Relaxed structures: Ti3CN2

In Ti3CN2, one N atom in 8 was replaced by O, S or Cl. All runs used one cell of 24 atoms, in which the atoms and the lattice relaxed.

Ti3CN2 (P-3m1), relaxed in SCAN (VASP):
{"group": "P-3m1", "cell": {"a": 3.014, "c": 7.393}, "sites": [["C", "1b", 0, 0, 0.5], ["N", "2d", "1/3", "2/3", 0.8373], ["Ti", "1a", 0, 0, 0], ["Ti", "2d", "1/3", "2/3", 0.335]]}

O substituting for N in Ti3CN2 (P-3m1), 1 in 8, relaxed in PBE (Quantum ESPRESSO):
{"group": "P3m1", "cell": {"a": 6.06, "c": 7.406}, "sites": [["C", "1b", "1/3", "2/3", 0.5013], ["C", "3d", 0.3314, 0.1657, 0.4988], ["N", "1c", "2/3", "1/3", 0.8328], ["N", "3d", 0.0009, 0.5004, 0.1637], ["N", "3d", 0.1659, 0.3317, 0.8392], ["O", "1a", 0, 0, 0.1597], ["Ti", "1a", 0, 0, 0.6645], ["Ti", "1b", "1/3", "2/3", 0.0018], ["Ti", "1c", "2/3", "1/3", 0.3333], ["Ti", "3d", 0.1706, 0.3411, 0.3393], ["Ti", "3d", 0.3476, 0.1738, 0.9946], ["Ti", "3d", 0.5008, 0.0016, 0.6666]]}

O substituting for N in Ti3CN2 (P-3m1), 1 in 8, relaxed in SCAN (VASP):
{"group": "P3m1", "cell": {"a": 6.043, "c": 7.385}, "sites": [["C", "1b", "1/3", "2/3", 0.5015], ["C", "3d", 0.3313, 0.1656, 0.4986], ["N", "1c", "2/3", "1/3", 0.8325], ["N", "3d", 0.0011, 0.5006, 0.1636], ["N", "3d", 0.1659, 0.3317, 0.8396], ["O", "1a", 0, 0, 0.1594], ["Ti", "1a", 0, 0, 0.6643], ["Ti", "1b", "1/3", "2/3", 0.0028], ["Ti", "1c", "2/3", "1/3", 0.3334], ["Ti", "3d", 0.1707, 0.3415, 0.3396], ["Ti", "3d", 0.3481, 0.1741, 0.9941], ["Ti", "3d", 0.5012, 0.0025, 0.6665]]}

S substituting for N in Ti3CN2 (P-3m1), 1 in 8, relaxed in PBE (Quantum ESPRESSO):
{"group": "P3m1", "cell": {"a": 6.143, "c": 7.517}, "sites": [["C", "1b", "1/3", "2/3", 0.5086], ["C", "3d", 0.3314, 0.1657, 0.5005], ["N", "1c", "2/3", "1/3", 0.8182], ["N", "3d", 0.0016, 0.5008, 0.1641], ["N", "3d", 0.1673, 0.3346, 0.838], ["S", "1a", 0, 0, 0.1594], ["Ti", "1a", 0, 0, 0.6667], ["Ti", "1b", "1/3", "2/3", 0.0022], ["Ti", "1c", "2/3", "1/3", 0.3318], ["Ti", "3d", 0.1753, 0.3506, 0.3494], ["Ti", "3d", 0.3663, 0.1831, 0.9855], ["Ti", "3d", 0.5022, 0.0045, 0.6668]]}

Cl substituting for N in Ti3CN2 (P-3m1), 1 in 8, relaxed in PBE (Quantum ESPRESSO):
{"group": "P3m1", "cell": {"a": 6.145, "c": 7.532}, "sites": [["C", "1b", "1/3", "2/3", 0.5114], ["C", "3d", 0.3304, 0.1652, 0.4996], ["Cl", "1a", 0, 0, 0.1566], ["N", "1c", "2/3", "1/3", 0.814], ["N", "3d", 0.0021, 0.501, 0.1645], ["N", "3d", 0.1664, 0.3328, 0.84], ["Ti", "1a", 0, 0, 0.665], ["Ti", "1b", "1/3", "2/3", 0.0052], ["Ti", "1c", "2/3", "1/3", 0.3308], ["Ti", "3d", 0.1783, 0.3566, 0.352], ["Ti", "3d", 0.3732, 0.1866, 0.9831], ["Ti", "3d", 0.5017, 0.0034, 0.6665]]}

Cl substituting for N in Ti3CN2 (P-3m1), 1 in 8, relaxed in SCAN (VASP):
{"group": "P3m1", "cell": {"a": 6.127, "c": 7.517}, "sites": [["C", "1b", "1/3", "2/3", 0.5109], ["C", "3d", 0.3301, 0.1651, 0.5], ["Cl", "1a", 0, 0, 0.1558], ["N", "1c", "2/3", "1/3", 0.8123], ["N", "3d", 0.0027, 0.5013, 0.1649], ["N", "3d", 0.1666, 0.3332, 0.8404], ["Ti", "1a", 0, 0, 0.665], ["Ti", "1b", "1/3", "2/3", 0.0053], ["Ti", "1c", "2/3", "1/3", 0.3308], ["Ti", "3d", 0.1781, 0.3562, 0.3519], ["Ti", "3d", 0.3752, 0.1876, 0.9833], ["Ti", "3d", 0.5018, 0.0035, 0.6661]]}
